W3Zn2CdGa6 (Fmmm)

This crystal was modelled from WZnAl2 (I4/mmm) by replacing 33.3% of the Zn by Cd in an ordered pattern, then replacing Al by Ga.

We optimised the atoms and lattice with plane-wave r2SCAN, keeping the symmetry. For comparison we relaxed it with the hybrid HSE06, PBEsol and the machine-learned potential PET-OMAD-S.

Computing times, on virtual CPUs of a shared AMD EPYC server
Method | k-points | One run
r2SCAN | 7×7×7 | 2.6 min on 1 CPU
PBEsol | 7×7×7 | 1.7 min on 1 CPU
r2SCAN+SOC | 7×7×7 | 4.6 min on 4 CPUs
HSE06 | 7×7×7 | 2 min on 12 CPUs
HSE12 | 7×7×7 | 2.4 min on 12 CPUs
PET-OMAD-S | n/a | under 1 s on 1 CPU
One run is the wall time to compute the 12-atom cell from scratch, at fixed geometry with those k-points, plus any analysis of its bands, orbitals and charges, which differs between methods.

HSE06 tends to make a metal's bands too wide and its moments too large, so a GGA is often nearer to measurement. The density of states is a broadened average over interpolated bands, and can be 20% or more from the value at the Fermi level itself.

The crystal is orthorhombic (Fmmm). Its primitive cell in POSCAR format:
W3Zn2CdGa6
1.0
-1.9055 -1.9055 -4.1758
1.9055 1.9055 -4.1758
3.7996 -7.6106 0
Ga Cd Zn W
6 1 2 3
Direct
0.5809 0.9191 0.8383
0.9167 0.5833 0.1667
0.2525 0.2475 0.4951
0.0809 0.4191 0.8383
0.4167 0.0833 0.1667
0.7525 0.7475 0.4951
0.1667 0.8333 0.6667
0.5015 0.4985 0.997
0.8318 0.1682 0.3364
0.9954 0.0046 0.0091
0.3379 0.6621 0.3242
0.6667 0.3333 0.6667

At 0 K, r2SCAN finds no imaginary vibration at the zone centre. In r2SCAN it is unstable against its elements.

Property | r2SCAN | HSE06 | PBEsol | PET-OMAD-S
Formation energy (eV/atom) | 0.147 | 0.135 | 0.116 | 0.119
Volume per atom (Å³) | 15.13 | 15.23 | 14.96 | 14.95
Bulk modulus (GPa) | n/a | n/a | 160 | 153
Density of states within 0.4 eV of E_F (states/eV per atom) | 0.13 | 0.08 | 0.18 | n/a
Shear modulus (GPa) | n/a | n/a | 94 | 74
Debye temperature from elasticity (K) | n/a | n/a | 388 | 347
Highest phonon at Γ (cm⁻¹) | 246 | n/a | 246 | 249

It has no band gap in r2SCAN, and the states at the Fermi level are mainly W d. It has none in HSE06 or HSE12 either.